Relaxed structures: In5AlN3P3

Shear strain was applied to In5AlN3P3 between [0001] and [1-100]. The strain is the decrease of the right angle between them, in hundredths of a radian. Indices refer to the conventional cell of the ordered crystal (P3m1). Only the atoms relaxed in the strained cells.

In5AlN3P3 (P3m1), relaxed in LDA (VASP):
{"group": "P3m1", "cell": {"a": 3.744, "c": 18.553}, "sites": [["Al", "1b", "1/3", "2/3", 0.0066], ["In", "1b", "1/3", "2/3", 0.3355], ["In", "1b", "1/3", "2/3", 0.6766], ["In", "1c", "2/3", "1/3", 0.1386], ["In", "1c", "2/3", "1/3", 0.5298], ["In", "1c", "2/3", "1/3", 0.8237], ["N", "1b", "1/3", "2/3", 0.1077], ["N", "1b", "1/3", "2/3", 0.7916], ["N", "1c", "2/3", "1/3", 0.645], ["P", "1b", "1/3", "2/3", 0.4691], ["P", "1c", "2/3", "1/3", 0.2753], ["P", "1c", "2/3", "1/3", 0.9605]]}

In5AlN3P3 (P3m1), relaxed in r2SCAN+SOC (our DFT code):
{"group": "P3m1", "cell": {"a": 3.794, "c": 18.681}, "sites": [["Al", "1b", "1/3", "2/3", 0.0066], ["In", "1b", "1/3", "2/3", 0.3349], ["In", "1b", "1/3", "2/3", 0.6764], ["In", "1c", "2/3", "1/3", 0.1388], ["In", "1c", "2/3", "1/3", 0.5292], ["In", "1c", "2/3", "1/3", 0.8237], ["N", "1b", "1/3", "2/3", 0.1072], ["N", "1b", "1/3", "2/3", 0.7916], ["N", "1c", "2/3", "1/3", 0.6451], ["P", "1b", "1/3", "2/3", 0.4696], ["P", "1c", "2/3", "1/3", 0.2758], ["P", "1c", "2/3", "1/3", 0.9612]]}

In5AlN3P3 (P3m1), relaxed in MS-B86bl (VASP):
{"group": "P3m1", "cell": {"a": 3.822, "c": 18.8}, "sites": [["Al", "1b", "1/3", "2/3", 0.0066], ["In", "1b", "1/3", "2/3", 0.3345], ["In", "1b", "1/3", "2/3", 0.6765], ["In", "1c", "2/3", "1/3", 0.1386], ["In", "1c", "2/3", "1/3", 0.5289], ["In", "1c", "2/3", "1/3", 0.8241], ["N", "1b", "1/3", "2/3", 0.1072], ["N", "1b", "1/3", "2/3", 0.7919], ["N", "1c", "2/3", "1/3", 0.6449], ["P", "1b", "1/3", "2/3", 0.4693], ["P", "1c", "2/3", "1/3", 0.2759], ["P", "1c", "2/3", "1/3", 0.9616]]}

In5AlN3P3 (P3m1), relaxed in HSE06 (our DFT code):
{"group": "P3m1", "cell": {"a": 3.789, "c": 18.638}, "sites": [["Al", "1b", "1/3", "2/3", 0.0068], ["In", "1b", "1/3", "2/3", 0.3349], ["In", "1b", "1/3", "2/3", 0.6762], ["In", "1c", "2/3", "1/3", 0.1393], ["In", "1c", "2/3", "1/3", 0.529], ["In", "1c", "2/3", "1/3", 0.8235], ["N", "1b", "1/3", "2/3", 0.1075], ["N", "1b", "1/3", "2/3", 0.7913], ["N", "1c", "2/3", "1/3", 0.645], ["P", "1b", "1/3", "2/3", 0.4698], ["P", "1c", "2/3", "1/3", 0.276], ["P", "1c", "2/3", "1/3", 0.9608]]}

In5AlN3P3 (P3m1), relaxed in HSE12s (our DFT code):
{"group": "P3m1", "cell": {"a": 3.778, "c": 18.591}, "sites": [["Al", "1b", "1/3", "2/3", 0.0068], ["In", "1b", "1/3", "2/3", 0.3349], ["In", "1b", "1/3", "2/3", 0.6763], ["In", "1c", "2/3", "1/3", 0.139], ["In", "1c", "2/3", "1/3", 0.5293], ["In", "1c", "2/3", "1/3", 0.8233], ["N", "1b", "1/3", "2/3", 0.1074], ["N", "1b", "1/3", "2/3", 0.7912], ["N", "1c", "2/3", "1/3", 0.6452], ["P", "1b", "1/3", "2/3", 0.47], ["P", "1c", "2/3", "1/3", 0.2759], ["P", "1c", "2/3", "1/3", 0.9607]]}

In5AlN3P3 (P3m1), relaxed in WC (SIESTA):
{"group": "P3m1", "cell": {"a": 3.807, "c": 18.787}, "sites": [["Al", "1b", "1/3", "2/3", 0.0062], ["In", "1b", "1/3", "2/3", 0.3349], ["In", "1b", "1/3", "2/3", 0.6765], ["In", "1c", "2/3", "1/3", 0.1387], ["In", "1c", "2/3", "1/3", 0.5292], ["In", "1c", "2/3", "1/3", 0.8241], ["N", "1b", "1/3", "2/3", 0.1077], ["N", "1b", "1/3", "2/3", 0.792], ["N", "1c", "2/3", "1/3", 0.645], ["P", "1b", "1/3", "2/3", 0.4691], ["P", "1c", "2/3", "1/3", 0.2755], ["P", "1c", "2/3", "1/3", 0.9612]]}

In5AlN3P3 (P3m1), +1.8% shear strain between [0001] and [1-100], relaxed in r2SCAN (our DFT code):
{"group": "Cm", "cell": {"a": 6.573, "b": 3.795, "c": 18.686, "beta": 91.03}, "sites": [["Al", "2a", 0.1662, 0.5, 0.0065], ["In", "2a", 0.1666, 0.5, 0.6764], ["In", "2a", 0.1676, 0.5, 0.3349], ["In", "2a", 0.3308, 0, 0.5292], ["In", "2a", 0.3364, 0, 0.8237], ["In", "2a", 0.3377, 0, 0.1388], ["N", "2a", 0.1684, 0.5, 0.7916], ["N", "2a", 0.1695, 0.5, 0.1072], ["N", "2a", 0.3321, 0, 0.6451], ["P", "2a", 0.1618, 0.5, 0.4696], ["P", "2a", 0.3312, 0, 0.9612], ["P", "2a", 0.3316, 0, 0.2758]]}

In5AlN3P3 (P3m1), +1.8% shear strain between [0001] and [1-100], relaxed in PBEsol (our DFT code):
{"group": "Cm", "cell": {"a": 6.54, "b": 3.776, "c": 18.675, "beta": 91.03}, "sites": [["Al", "2a", 0.1659, 0.5, 0.0066], ["In", "2a", 0.1669, 0.5, 0.6765], ["In", "2a", 0.1675, 0.5, 0.3353], ["In", "2a", 0.331, 0, 0.5297], ["In", "2a", 0.3368, 0, 0.8237], ["In", "2a", 0.3375, 0, 0.1384], ["N", "2a", 0.1687, 0.5, 0.7917], ["N", "2a", 0.1693, 0.5, 0.1077], ["N", "2a", 0.3324, 0, 0.6451], ["P", "2a", 0.1618, 0.5, 0.4691], ["P", "2a", 0.3307, 0, 0.9608], ["P", "2a", 0.3315, 0, 0.2753]]}

In5AlN3P3 (P3m1), +1.8% shear strain between [0001] and [1-100], relaxed in r2SCAN+SOC (our DFT code):
{"group": "Cm", "cell": {"a": 6.571, "b": 3.794, "c": 18.681, "beta": 91.03}, "sites": [["Al", "2a", 0.1662, 0.5, 0.0066], ["In", "2a", 0.1666, 0.5, 0.6764], ["In", "2a", 0.1676, 0.5, 0.335], ["In", "2a", 0.3308, 0, 0.5292], ["In", "2a", 0.3364, 0, 0.8237], ["In", "2a", 0.3377, 0, 0.1388], ["N", "2a", 0.1684, 0.5, 0.7916], ["N", "2a", 0.1695, 0.5, 0.1072], ["N", "2a", 0.3322, 0, 0.6451], ["P", "2a", 0.1618, 0.5, 0.4696], ["P", "2a", 0.3312, 0, 0.9612], ["P", "2a", 0.3317, 0, 0.2758]]}

In5AlN3P3 (P3m1), +1.8% shear strain between [0001] and [1-100], relaxed in HSE06 (our DFT code):
{"group": "Cm", "cell": {"a": 6.562, "b": 3.789, "c": 18.639, "beta": 91.03}, "sites": [["Al", "2a", 0.1662, 0.5, 0.0068], ["In", "2a", 0.1666, 0.5, 0.6762], ["In", "2a", 0.1678, 0.5, 0.3349], ["In", "2a", 0.3306, 0, 0.529], ["In", "2a", 0.3365, 0, 0.8235], ["In", "2a", 0.3376, 0, 0.1393], ["N", "2a", 0.1685, 0.5, 0.7913], ["N", "2a", 0.1694, 0.5, 0.1075], ["N", "2a", 0.3322, 0, 0.645], ["P", "2a", 0.1616, 0.5, 0.4698], ["P", "2a", 0.3312, 0, 0.9608], ["P", "2a", 0.3319, 0, 0.276]]}

In5AlN3P3 (P3m1), +1.8% shear strain between [0001] and [1-100], relaxed in HSE12s (our DFT code):
{"group": "Cm", "cell": {"a": 6.544, "b": 3.778, "c": 18.592, "beta": 91.03}, "sites": [["Al", "2a", 0.1663, 0.5, 0.0069], ["In", "2a", 0.1665, 0.5, 0.6763], ["In", "2a", 0.1678, 0.5, 0.3349], ["In", "2a", 0.3306, 0, 0.5293], ["In", "2a", 0.3365, 0, 0.8233], ["In", "2a", 0.3376, 0, 0.139], ["N", "2a", 0.1684, 0.5, 0.7912], ["N", "2a", 0.1695, 0.5, 0.1074], ["N", "2a", 0.3321, 0, 0.6452], ["P", "2a", 0.1616, 0.5, 0.47], ["P", "2a", 0.3312, 0, 0.9607], ["P", "2a", 0.3319, 0, 0.2758]]}

In5AlN3P3 (P3m1), +1.8% shear strain between [0001] and [1-100], relaxed in WC (SIESTA):
{"group": "Cm", "cell": {"a": 6.594, "b": 3.807, "c": 18.788, "beta": 91.03}, "sites": [["Al", "2a", 0.1661, 0.5, 0.0062], ["In", "2a", 0.1667, 0.5, 0.6765], ["In", "2a", 0.1676, 0.5, 0.3349], ["In", "2a", 0.331, 0, 0.5292], ["In", "2a", 0.3365, 0, 0.8241], ["In", "2a", 0.3376, 0, 0.1387], ["N", "2a", 0.1684, 0.5, 0.792], ["N", "2a", 0.1694, 0.5, 0.1077], ["N", "2a", 0.3323, 0, 0.645], ["P", "2a", 0.1619, 0.5, 0.4691], ["P", "2a", 0.3309, 0, 0.9612], ["P", "2a", 0.3316, 0, 0.2755]]}

In5AlN3P3 (P3m1), +3.6% shear strain between [0001] and [1-100], relaxed in r2SCAN (our DFT code):
{"group": "Cm", "cell": {"a": 6.574, "b": 3.795, "c": 18.689, "beta": 92.06}, "sites": [["Al", "2a", 0.1657, 0.5, 0.0066], ["In", "2a", 0.1667, 0.5, 0.6764], ["In", "2a", 0.1682, 0.5, 0.335], ["In", "2a", 0.3285, 0, 0.5292], ["In", "2a", 0.3398, 0, 0.8238], ["In", "2a", 0.3419, 0, 0.1388], ["N", "2a", 0.1704, 0.5, 0.7916], ["N", "2a", 0.1723, 0.5, 0.1072], ["N", "2a", 0.3311, 0, 0.6451], ["P", "2a", 0.1571, 0.5, 0.4695], ["P", "2a", 0.3289, 0, 0.9612], ["P", "2a", 0.3295, 0, 0.2757]]}

In5AlN3P3 (P3m1), +3.6% shear strain between [0001] and [1-100], relaxed in PBEsol (our DFT code):
{"group": "Cm", "cell": {"a": 6.541, "b": 3.776, "c": 18.677, "beta": 92.06}, "sites": [["Al", "2a", 0.1652, 0.5, 0.0066], ["In", "2a", 0.1671, 0.5, 0.6766], ["In", "2a", 0.168, 0.5, 0.3353], ["In", "2a", 0.3285, 0, 0.5297], ["In", "2a", 0.3405, 0, 0.8238], ["In", "2a", 0.3417, 0, 0.1385], ["N", "2a", 0.171, 0.5, 0.7917], ["N", "2a", 0.172, 0.5, 0.1077], ["N", "2a", 0.3314, 0, 0.6451], ["P", "2a", 0.157, 0.5, 0.4691], ["P", "2a", 0.3282, 0, 0.9608], ["P", "2a", 0.3291, 0, 0.2753]]}

In5AlN3P3 (P3m1), +3.6% shear strain between [0001] and [1-100], relaxed in r2SCAN+SOC (our DFT code):
{"group": "Cm", "cell": {"a": 6.572, "b": 3.794, "c": 18.684, "beta": 92.06}, "sites": [["Al", "2a", 0.1657, 0.5, 0.0066], ["In", "2a", 0.1667, 0.5, 0.6764], ["In", "2a", 0.1682, 0.5, 0.335], ["In", "2a", 0.3285, 0, 0.5292], ["In", "2a", 0.3397, 0, 0.8238], ["In", "2a", 0.3419, 0, 0.1389], ["N", "2a", 0.1703, 0.5, 0.7916], ["N", "2a", 0.1723, 0.5, 0.1072], ["N", "2a", 0.3311, 0, 0.6451], ["P", "2a", 0.1571, 0.5, 0.4695], ["P", "2a", 0.3289, 0, 0.9611], ["P", "2a", 0.3295, 0, 0.2757]]}

In5AlN3P3 (P3m1), +3.6% shear strain between [0001] and [1-100], relaxed in HSE06 (our DFT code):
{"group": "Cm", "cell": {"a": 6.563, "b": 3.789, "c": 18.641, "beta": 92.06}, "sites": [["Al", "2a", 0.1657, 0.5, 0.0068], ["In", "2a", 0.1667, 0.5, 0.6762], ["In", "2a", 0.1687, 0.5, 0.3349], ["In", "2a", 0.328, 0, 0.5289], ["In", "2a", 0.3399, 0, 0.8236], ["In", "2a", 0.3417, 0, 0.1393], ["N", "2a", 0.1705, 0.5, 0.7914], ["N", "2a", 0.1721, 0.5, 0.1075], ["N", "2a", 0.3311, 0, 0.645], ["P", "2a", 0.1567, 0.5, 0.4697], ["P", "2a", 0.3289, 0, 0.9608], ["P", "2a", 0.3301, 0, 0.276]]}

In5AlN3P3 (P3m1), +3.6% shear strain between [0001] and [1-100], relaxed in HSE12s (our DFT code):
{"group": "Cm", "cell": {"a": 6.545, "b": 3.778, "c": 18.595, "beta": 92.06}, "sites": [["Al", "2a", 0.1658, 0.5, 0.0069], ["In", "2a", 0.1666, 0.5, 0.6763], ["In", "2a", 0.1687, 0.5, 0.3349], ["In", "2a", 0.328, 0, 0.5293], ["In", "2a", 0.3398, 0, 0.8233], ["In", "2a", 0.3417, 0, 0.139], ["N", "2a", 0.1704, 0.5, 0.7913], ["N", "2a", 0.1722, 0.5, 0.1074], ["N", "2a", 0.3311, 0, 0.6452], ["P", "2a", 0.1567, 0.5, 0.4699], ["P", "2a", 0.329, 0, 0.9607], ["P", "2a", 0.3301, 0, 0.2758]]}

In5AlN3P3 (P3m1), +3.6% shear strain between [0001] and [1-100], relaxed in WC (SIESTA):
{"group": "Cm", "cell": {"a": 6.595, "b": 3.807, "c": 18.791, "beta": 92.06}, "sites": [["Al", "2a", 0.1655, 0.5, 0.0062], ["In", "2a", 0.167, 0.5, 0.6766], ["In", "2a", 0.1679, 0.5, 0.3349], ["In", "2a", 0.3288, 0, 0.5291], ["In", "2a", 0.34, 0, 0.8242], ["In", "2a", 0.3419, 0, 0.1387], ["N", "2a", 0.1705, 0.5, 0.7921], ["N", "2a", 0.1723, 0.5, 0.1077], ["N", "2a", 0.3313, 0, 0.645], ["P", "2a", 0.1573, 0.5, 0.469], ["P", "2a", 0.3285, 0, 0.9611], ["P", "2a", 0.3292, 0, 0.2754]]}

In5AlN3P3 (P3m1), +5.4% shear strain between [0001] and [1-100], relaxed in r2SCAN (our DFT code):
{"group": "Cm", "cell": {"a": 6.575, "b": 3.795, "c": 18.692, "beta": 93.09}, "sites": [["Al", "2a", 0.1652, 0.5, 0.0066], ["In", "2a", 0.1669, 0.5, 0.6764], ["In", "2a", 0.1685, 0.5, 0.335], ["In", "2a", 0.326, 0, 0.5291], ["In", "2a", 0.3433, 0, 0.8239], ["In", "2a", 0.3462, 0, 0.1389], ["N", "2a", 0.1726, 0.5, 0.7917], ["N", "2a", 0.1752, 0.5, 0.1073], ["N", "2a", 0.3301, 0, 0.6451], ["P", "2a", 0.1523, 0.5, 0.4693], ["P", "2a", 0.3266, 0, 0.9611], ["P", "2a", 0.3271, 0, 0.2756]]}

In5AlN3P3 (P3m1), +5.4% shear strain between [0001] and [1-100], relaxed in PBEsol (our DFT code):
{"group": "Cm", "cell": {"a": 6.542, "b": 3.776, "c": 18.681, "beta": 93.09}, "sites": [["Al", "2a", 0.1647, 0.5, 0.0066], ["In", "2a", 0.1673, 0.5, 0.6766], ["In", "2a", 0.1683, 0.5, 0.3353], ["In", "2a", 0.326, 0, 0.5297], ["In", "2a", 0.3442, 0, 0.8239], ["In", "2a", 0.3462, 0, 0.1386], ["N", "2a", 0.1733, 0.5, 0.7918], ["N", "2a", 0.175, 0.5, 0.1077], ["N", "2a", 0.3304, 0, 0.6451], ["P", "2a", 0.1521, 0.5, 0.4689], ["P", "2a", 0.3258, 0, 0.9607], ["P", "2a", 0.3266, 0, 0.2751]]}

In5AlN3P3 (P3m1), +5.4% shear strain between [0001] and [1-100], relaxed in LDA (VASP):
{"group": "Cm", "cell": {"a": 6.487, "b": 3.744, "c": 18.56, "beta": 93.09}, "sites": [["Al", "2a", 0.1647, 0.5, 0.0066], ["In", "2a", 0.1675, 0.5, 0.6766], ["In", "2a", 0.168, 0.5, 0.3355], ["In", "2a", 0.3265, 0, 0.5298], ["In", "2a", 0.3442, 0, 0.8239], ["In", "2a", 0.3462, 0, 0.1388], ["N", "2a", 0.1732, 0.5, 0.7918], ["N", "2a", 0.1749, 0.5, 0.1078], ["N", "2a", 0.3304, 0, 0.645], ["P", "2a", 0.1525, 0.5, 0.4688], ["P", "2a", 0.3258, 0, 0.9604], ["P", "2a", 0.3263, 0, 0.2751]]}

In5AlN3P3 (P3m1), +5.4% shear strain between [0001] and [1-100], relaxed in r2SCAN+SOC (our DFT code):
{"group": "Cm", "cell": {"a": 6.573, "b": 3.794, "c": 18.687, "beta": 93.09}, "sites": [["Al", "2a", 0.1652, 0.5, 0.0066], ["In", "2a", 0.1669, 0.5, 0.6764], ["In", "2a", 0.1683, 0.5, 0.335], ["In", "2a", 0.3263, 0, 0.5291], ["In", "2a", 0.3432, 0, 0.8239], ["In", "2a", 0.3462, 0, 0.139], ["N", "2a", 0.1725, 0.5, 0.7917], ["N", "2a", 0.1752, 0.5, 0.1073], ["N", "2a", 0.3301, 0, 0.6451], ["P", "2a", 0.1526, 0.5, 0.4693], ["P", "2a", 0.3266, 0, 0.9611], ["P", "2a", 0.3269, 0, 0.2756]]}

In5AlN3P3 (P3m1), +5.4% shear strain between [0001] and [1-100], relaxed in MS-B86bl (VASP):
{"group": "Cm", "cell": {"a": 6.623, "b": 3.822, "c": 18.802, "beta": 93.09}, "sites": [["Al", "2a", 0.1656, 0.5, 0.0065], ["In", "2a", 0.1661, 0.5, 0.3345], ["In", "2a", 0.1669, 0.5, 0.6766], ["In", "2a", 0.3255, 0, 0.5289], ["In", "2a", 0.3452, 0, 0.8243], ["In", "2a", 0.3468, 0, 0.1387], ["N", "2a", 0.1742, 0.5, 0.7921], ["N", "2a", 0.1756, 0.5, 0.1073], ["N", "2a", 0.3301, 0, 0.6449], ["P", "2a", 0.1519, 0.5, 0.4691], ["P", "2a", 0.325, 0, 0.2755], ["P", "2a", 0.3271, 0, 0.9615]]}

In5AlN3P3 (P3m1), +5.4% shear strain between [0001] and [1-100], relaxed in HSE06 (our DFT code):
{"group": "Cm", "cell": {"a": 6.564, "b": 3.789, "c": 18.645, "beta": 93.09}, "sites": [["Al", "2a", 0.1651, 0.5, 0.0068], ["In", "2a", 0.1668, 0.5, 0.6762], ["In", "2a", 0.1691, 0.5, 0.3349], ["In", "2a", 0.3257, 0, 0.5289], ["In", "2a", 0.3434, 0, 0.8237], ["In", "2a", 0.3458, 0, 0.1394], ["N", "2a", 0.1727, 0.5, 0.7914], ["N", "2a", 0.1749, 0.5, 0.1076], ["N", "2a", 0.3302, 0, 0.645], ["P", "2a", 0.1521, 0.5, 0.4696], ["P", "2a", 0.3265, 0, 0.9607], ["P", "2a", 0.3278, 0, 0.2759]]}

In5AlN3P3 (P3m1), +5.4% shear strain between [0001] and [1-100], relaxed in HSE12s (our DFT code):
{"group": "Cm", "cell": {"a": 6.546, "b": 3.778, "c": 18.598, "beta": 93.09}, "sites": [["Al", "2a", 0.1653, 0.5, 0.0069], ["In", "2a", 0.1667, 0.5, 0.6763], ["In", "2a", 0.169, 0.5, 0.3349], ["In", "2a", 0.3258, 0, 0.5292], ["In", "2a", 0.3432, 0, 0.8234], ["In", "2a", 0.3459, 0, 0.1391], ["N", "2a", 0.1726, 0.5, 0.7913], ["N", "2a", 0.175, 0.5, 0.1075], ["N", "2a", 0.33, 0, 0.6452], ["P", "2a", 0.1522, 0.5, 0.4697], ["P", "2a", 0.3267, 0, 0.9606], ["P", "2a", 0.3277, 0, 0.2757]]}

In5AlN3P3 (P3m1), +5.4% shear strain between [0001] and [1-100], relaxed in WC (SIESTA):
{"group": "Cm", "cell": {"a": 6.596, "b": 3.807, "c": 18.795, "beta": 93.09}, "sites": [["Al", "2a", 0.1647, 0.5, 0.0061], ["In", "2a", 0.1673, 0.5, 0.6766], ["In", "2a", 0.1681, 0.5, 0.3349], ["In", "2a", 0.3266, 0, 0.5291], ["In", "2a", 0.3437, 0, 0.8243], ["In", "2a", 0.346, 0, 0.1388], ["N", "2a", 0.173, 0.5, 0.7921], ["N", "2a", 0.175, 0.5, 0.1078], ["N", "2a", 0.3304, 0, 0.645], ["P", "2a", 0.1527, 0.5, 0.4689], ["P", "2a", 0.3259, 0, 0.9611], ["P", "2a", 0.3266, 0, 0.2753]]}
